Crystal record: Fe4Co6Ni5Pd (P1)

Fe4Co6Ni5Pd was derived from Fe2Co3Ni3 (C2/m; itself made from Ni3Fe by substitution) by replacing 16.7% of the Ni by Pd in an ordered pattern.

How was it computed?
Structure relaxed by PBEsol in a DFT program. Also run on that structure: the hybrid HISS.

Computing times, on virtual CPUs of a shared AMD EPYC server
Method | k-points | One run
PBEsol | 8×8×4 | 3.8 min on 4 CPUs
HISS | 8×8×4 | 11 min on 16 CPUs
One run is the wall time to compute the 16-atom cell from scratch, at fixed geometry with those k-points, plus any analysis of its bands, orbitals and charges, which differs between methods.

HISS tends to make a metal's bands too wide and its moments too large, so a GGA is often nearer to measurement. HISS is a doubly range-separated hybrid on PBE, with exact exchange only at middle range. The spins were started parallel, and another order may lie lower.

What does the calculation predict?
Property | PBEsol | HISS
Formation energy (eV/atom) | 0.043 | n/a
Spin moment per atom (μB) | 1.46 | 1.76
Volume per atom (Å³) | 10.91 | n/a

It has no band gap in PBEsol, and the states at the Fermi level are mainly Co d, Ni d and Fe d. It has none in HISS either. r2SCAN in a DFT program has no result, as its relaxation didn't settle in 14 steps.

What is known of its stability?
At 0 K, the machine-learned potential MACE-MPA-0 finds no imaginary vibration in a supercell of 64 atoms. In PBEsol it is unstable against its elements.

Where are the atoms?
The crystal is triclinic (P1). Its primitive cell in extended XYZ format, in Å:
16
Lattice="-0.0001 4.9554 -0.0001 0.3832 2.4778 -4.3177 -8.1567 -1.2388 0.0094" pbc="T T T"
Fe -3.947 2.493 -1.075
Fe -3.955 4.939 -1.078
Fe -3.783 6.194 -3.238
Fe -3.741 3.717 -3.218
Co -5.894 2.478 -2.697
Co -5.892 4.956 -2.698
Co 0.146 2.476 -2.196
Co -7.958 3.718 -2.149
Co -1.879 1.235 -1.613
Co -1.86 3.721 -1.607
Pd -6.085 1.239 -0.537
Ni -6.079 3.717 -0.538
Ni 0.338 3.698 -4.308
Ni 0.342 6.214 -4.305
Ni -1.71 2.475 -3.771
Ni -1.692 4.958 -3.765